Computed properties of AuBiCl4 (Cmmm)

AuBiCl4 was built from AuBiF4 (Cmmm; itself made from MgF2 by substitution) by replacing F by Cl.

We optimised the atoms and lattice with plane-wave PBE+D3(BJ) in GPAW, keeping the symmetry.

Computing times, on virtual CPUs of a shared server
Method | k-points | One run
PBE+D3(BJ) (GPAW) | 4×4×5 | 2.5 min on 2 CPUs
One run is the wall time to compute the 6-atom cell from scratch, at fixed geometry with those k-points, plus any analysis of its bands, orbitals and charges, which differs between methods.

A machine-learned potential finds that this structure, once disturbed, distorts and gains at least 87 meV per atom. Spin-orbit coupling is left out of the properties listed below, though the crystal holds Bi.

data_AuBiCl4
_symmetry_space_group_name_H-M 'Cmmm'
_symmetry_Int_Tables_number 65
_cell_length_a 8.811
_cell_length_b 9.737
_cell_length_c 4.02
_cell_angle_alpha 90
_cell_angle_beta 90
_cell_angle_gamma 90
loop_
_atom_site_label
_atom_site_fract_x
_atom_site_fract_y
_atom_site_fract_z
Cl1 0 0.3063 0
Cl2 0.1922 0 0.5
Au1 0 0 0
Bi1 0 0.5 0.5

Bi has 6 Cl at 2.71 to 2.76 Å; Au has 6 Cl at 2.63 to 2.98 Å.

Method | Band gap (eV) | Formation energy (eV/atom) | Volume per atom (Å³) | Harmonic-mean electron mass (m_e)
PBE+D3(BJ) | 0.89 | −0.681 | 28.74 | 0.448

In PBE+D3(BJ) the gap is indirect; the valence edge is mainly Au d and Cl p; the conduction edge is mainly Bi p and Au s.